Ba2Y2LiCuSe6 (Pm)

This crystal was derived from BaYCuSe3 (P21/m) by replacing 50% of the Cu by Li in an ordered pattern.

How was it computed?
VASP relaxed the cell in PBEsol, with PBE PAW potentials (Li_sv, Cu, Se, Y_sv, Ba_sv_GW), a 520 eV cutoff, Gaussian smearing of 0.02 eV. A copy was also relaxed with the hybrid HSE06 (VASP) and the machine-learned potential PET-OMAD-S.

Computing times, on virtual CPUs of a shared Intel Xeon server
Method | k-points | One run
PBEsol (VASP) | 3×6×3 | not given
r2SCAN (GPAW) | 3×6×3 | 14 min on 8 CPUs
HSE06 (VASP) | 2×4×2 | not given
PET-OMAD-S | n/a | under 1 s on 1 CPU
One run is the wall time to compute the 12-atom cell from scratch, at fixed geometry with those k-points, plus any analysis of its bands, orbitals and charges, which differs between methods. Semilocal runs correct the energies, forces and stresses of HSE06 (VASP) for a coarse k-mesh, and a single run's time leaves them out.

The HSE06 k-mesh is coarse, which can put its gap about 0.05 eV off.

Where are the atoms?
The crystal is monoclinic (Pm). Its primitive cell in extended XYZ format, in Å:
12
Lattice="8.6862 0 0.0594 0 4.1393 0 -2.4556 0 8.777" pbc="T T T"
Li -0.754 3.104 5.172
Cu 6.926 1.035 3.614
Se -1.158 3.104 7.644
Se 7.422 1.035 1.219
Se 2.751 3.104 7.349
Se 3.507 1.035 1.482
Se 5.644 3.104 4.221
Se 0.501 1.035 4.591
Y 5.486 3.104 1.454
Y 0.792 1.035 7.423
Ba 1.097 3.104 2.165
Ba 5.169 1.035 6.685

What is known of its stability?
At 0 K, PBEsol finds no imaginary vibration at the zone centre. Its PBEsol energy of mixing from BaYCuSe3 and BaYLiSe3 in the P21/m structure is −4 meV/atom.

What does the calculation predict?
Property | PBEsol | HSE06 | PET-OMAD-S
Band gap (eV) | 0.85 | 1.90 | n/a
Formation energy (eV/atom) | −1.718 | −1.945 | −1.708
Volume per atom (Å³) | 26.35 | 27.35 | 26.47
Bulk modulus (GPa) | 47 | n/a | 44

In PBEsol the gap is direct; the valence edge is mainly Cu d and Se p. mBEEF in the program VASP has no result, as its relaxation didn't settle in 14 steps. The hybrid RS-DDH in the program VASP has no result, as it needs a permittivity, and no sound one was reached.